Relaxed structures: ScGaO3

In ScGaO3, every Ga atom was replaced by In or Bi. Each began in the structure of ScGaO3, and the atoms and the lattice relaxed within its symmetry.

ScInO3 (P63/mmc), held on the lattice of ScGaO3, relaxed in PBEsol (VASP):
{"group": "P6_3/mmc", "cell": {"a": 3.289, "c": 11.732}, "sites": [["In", "2c", "1/3", "2/3", 0.25], ["O", "2b", 0, 0, 0.25], ["O", "4f", "1/3", "2/3", 0.0746], ["Sc", "2a", 0, 0, 0]]}
